Trigonal SnMo2Se4Te2 from first principles

This crystal was built from WMo2Se4Te2 (P3m1) by replacing W by Sn.

The geometry is from rev-vdW-DF2 (VASP, 450 eV cutoff) under symmetry constraints. Single-point runs followed with the hybrid HSE06 (VASP) and TASK (VASP). Values from r2SCAN+rVV10 (VASP) follow a separate relaxation.

Computing times, on virtual CPUs of a shared Intel Xeon server
Method | k-points | One run
rev-vdW-DF2 (VASP) | 11×11×2 | 2.6 min on 4 CPUs
r2SCAN+rVV10 (VASP) | 11×11×2 | 2.3 min on 12 CPUs
TASK (VASP) | 11×11×2 | 25 min on 1 CPU
HSEsol (VASP) | 6×6×1 | 3.5 min on 16 CPUs
HSE06 (VASP) | 10×10×2 | 14 min on 16 CPUs
One run is the wall time to compute the 9-atom cell from scratch, at fixed geometry with those k-points, plus any analysis of its bands, orbitals and charges, which differs between methods. HSE06 (VASP) takes its exact exchange from every second k-point along each axis.

A machine-learned potential finds that this structure, once disturbed, distorts and gains at least 13 meV per atom. HSE06 tends to make a metal's bands too wide and its moments too large, so a GGA is often nearer to measurement. TASK is a meta-GGA for band gaps, whose exchange depends strongly on the kinetic energy density, with LDA correlation. The density of states is a broadened average over interpolated bands, and can be 20% or more from the value at the Fermi level itself.

The crystal is trigonal (P3m1). Its primitive cell in POSCAR format:
SnMo2Se4Te2
1.0
1.764 3.0553 0
1.764 -3.0553 0
0 0 -20.3289
Se Mo Te Sn
4 2 2 1
Direct
0.3333 0.6667 0.0901
0.3333 0.6667 0.2654
0.3333 0.6667 0.4234
0.3333 0.6667 0.9126
0 0 0.3444
0.3333 0.6667 0.6713
0 0 0.582
0 0 0.7608
0 0 0.0013

Formation energy (eV/atom): rev-vdW-DF2 gives −0.266, r2SCAN+rVV10 gives −0.323
Volume per atom (Å³): rev-vdW-DF2 gives 24.35, r2SCAN+rVV10 gives 24.67
Density of states at E_F (states/eV per atom): rev-vdW-DF2 gives 0.25, HSE06 gives 0.11, r2SCAN+rVV10 gives 0.16, TASK gives 0.18

It has no band gap in rev-vdW-DF2, and the states at the Fermi level are mainly Se p and Mo d. It has none in HSE06 either.